Relaxed structures: MgCd2Te3

In MgCd2Te3, every Te atom was replaced by S or Se. Each began in the structure of MgCd2Te3, and the atoms and the lattice relaxed within its symmetry.

MgCd2Te3 (Immm), unstable to distortion according to a learned potential, relaxed in PBEsol (VASP):
{"group": "Immm", "cell": {"a": 4.215, "b": 5.976, "c": 12.734}, "sites": [["Cd", "4i", 0, 0, 0.3322], ["Mg", "2a", 0, 0, 0], ["Te", "2d", 0, 0.5, 0], ["Te", "4j", 0, 0.5, 0.3366]]}

MgCd2Se3 (Immm), relaxed in PBEsol (VASP):
{"group": "Immm", "cell": {"a": 3.948, "b": 5.581, "c": 11.85}, "sites": [["Cd", "4i", 0, 0, 0.3321], ["Mg", "2a", 0, 0, 0], ["Se", "2d", 0, 0.5, 0], ["Se", "4j", 0, 0.5, 0.3384]]}
